Crystal record: LaAgO3 (R-3c)

The starting structure is Materials Project mp-768308.

The geometry is from r2SCAN (VASP, 520 eV cutoff) under symmetry constraints. Values from PBEsol (Quantum ESPRESSO) and the machine-learned potential SevenNet-l3i5 follow a separate relaxation.

Computing times, on virtual CPUs of a shared server
Method | k-points | One run
r2SCAN (VASP) | 7×7×7 | not given
r2SCAN (GPAW) | 7×7×7 | 11 min on 8 CPUs
PBEsol (Quantum ESPRESSO) | 7×7×7 | not given
LAK (VASP) | 7×7×7 | not given
SevenNet-l3i5 | n/a | under 1 s on 1 CPU
One run is the wall time to compute the 10-atom cell from scratch, at fixed geometry with those k-points, plus any analysis of its bands, orbitals and charges, which differs between methods.

A machine-learned potential finds that this structure, once disturbed, distorts and gains at least 38 meV per atom. The density of states is a broadened average over interpolated bands, and can be 20% or more from the value at the Fermi level itself. The k-mesh alone can make changes of about 3% in the density of states, so its trend here is hardly resolved.

The crystal is trigonal (R-3c). Its primitive cell in POSCAR format:
LaAgO3
1.0
2.9395 1.6971 4.5
-2.9395 1.6971 4.5
0 -3.3942 4.5
O Ag La
6 2 2
Direct
0.8418 0.2463 0.6509
0.7463 0.3418 0.1509
0.3418 0.1509 0.7463
0.6509 0.8418 0.2463
0.2463 0.6509 0.8418
0.1509 0.7463 0.3418
0.9963 0.9963 0.9963
0.4963 0.4963 0.4963
0.2463 0.2463 0.2463
0.7463 0.7463 0.7463

Property | Method and value
Formation energy (eV/atom) | r2SCAN gives −1.932, PBEsol gives −1.758, SevenNet-l3i5 gives −1.670
Volume per atom (Å³) | r2SCAN gives 13.47, PBEsol gives 13.25, SevenNet-l3i5 gives 13.98
Density of states at E_F (states/eV per atom) | r2SCAN gives 0.18, PBEsol gives 0.20

It has no band gap in r2SCAN, and the states at the Fermi level are mainly O p and Ag d. With 10×10×10 k-points in place of 7×7×7, r2SCAN gives a density of states at E_F of 0.22 states/eV per atom.

At 0 K, SevenNet-l3i5 finds it unstable, with imaginary vibration at the zone centre (down to 68i cm⁻¹).